Crystal record: BaCaSn (P4/nmm)

The starting structure is a calculated one from the Alexandria database (agm005621029).

The geometry is from r2SCAN (VASP, 520 eV cutoff) under symmetry constraints. Single-point runs followed with the hybrid HSE06 (VASP).

Computing times, on virtual CPUs of a shared Intel Xeon server
Method | k-points | One run
r2SCAN (VASP) | 7×7×5 | not given
r2SCAN (GPAW) | 7×7×5 | 4.9 min on 6 CPUs
MS0 (VASP) | 7×7×5 | not given
HSE06 (VASP) | 6×6×6 | not given
HSE12 (VASP) | 3×3×2 | not given
One run is the wall time to compute the 6-atom cell from scratch, at fixed geometry with those k-points, plus any analysis of its bands, orbitals and charges, which differs between methods. HSE06 (VASP) takes its exact exchange from every second k-point along each axis. Semilocal runs correct the energies, forces and stresses of HSE12 (VASP) for a coarse k-mesh, and a single run's time leaves them out.

A mobility here is the drift mobility that phonons alone allow, with no impurities, defects or alloy disorder; a Hall mobility can be 0.6 to 2 times that. It is from the Boltzmann equation at the r2SCAN geometry, with bands fitted to a separate HSE06 run and spin–orbit coupling added. The phonons and couplings are PBEsol's, as the program for them takes no meta-GGA. The phonons are adjusted to match the speeds of sound and zone-centre vibrations of r2SCAN (VASP), and PBEsol's permittivity is lowered by a rule tuned to measured ones. In tests with r2SCAN the mobility was 0.7 to 1.2 times the highest measured one for the purest crystals (Si, Ge, GaAs and InP). Across 33 crystals this ratio was typically 1.3, as it was with PBEsol, and between 0.8 and 5 in four cases out of five. A change of under about 10% can be numerical.

The crystal is tetragonal (P4/nmm). Its primitive cell in extended XYZ format, in Å:
6
Lattice="5.2714 0 0 0 5.2714 0 0 0 8.4189" pbc="T T T"
Ca 0 0 0
Ca 2.636 2.636 0
Sn 2.636 0 6.529
Sn 0 2.636 1.89
Ba 2.636 0 2.994
Ba 0 2.636 5.425

At 0 K, r2SCAN finds no imaginary vibration at the zone centre.

Property | Method and value
Band gap (eV) | r2SCAN gives 0.45, HSE06 gives 0.71
Formation energy (eV/atom) | r2SCAN gives −0.814
Volume per atom (Å³) | r2SCAN gives 38.99
Electron mobility at 300 K (mean over directions), in cm²/(V s) | r2SCAN gives 216

In r2SCAN the gap is direct; the valence edge is mainly Sn p; the conduction edge is mainly Ba d. PBEsol in the program Quantum ESPRESSO disagrees on the band gap, giving 0.07 eV. All-electron LDA (VWN) in the program FLEUR disagrees on the band gap, giving 0.14 eV. mBJ in the program VASP has no result, as it failed a test of convergence.